Relaxed structures: NiCu2Zn

A uniaxial stress strained NiCu2Zn along [110]. Positive strain is tensile. The atoms and the rest of the lattice relaxed, so that the only stress is the imposed one.

NiCu2Zn (P4/mmm), -0.8% uniaxial strain along [110], relaxed in PBE (GPAW):
{"group": "Cmmm", "cell": {"a": 5.059, "b": 5.097, "c": 3.728}, "sites": [["Cu", "4f", 0.25, 0.25, 0.5], ["Ni", "2a", 0, 0, 0], ["Zn", "2b", 0, 0.5, 0]]}

NiCu2Zn (P4/mmm), +0.8% uniaxial strain along [110], relaxed in PBE (GPAW):
{"group": "Cmmm", "cell": {"a": 5.103, "b": 5.141, "c": 3.688}, "sites": [["Cu", "4f", 0.25, 0.25, 0.5], ["Ni", "2a", 0, 0, 0], ["Zn", "2b", 0, 0.5, 0]]}

NiCu2Zn (P4/mmm), +1.6% uniaxial strain along [110], relaxed in PBE (GPAW):
{"group": "Cmmm", "cell": {"a": 5.105, "b": 5.182, "c": 3.67}, "sites": [["Cu", "4f", 0.25, 0.25, 0.5], ["Ni", "2a", 0, 0, 0], ["Zn", "2b", 0, 0.5, 0]]}
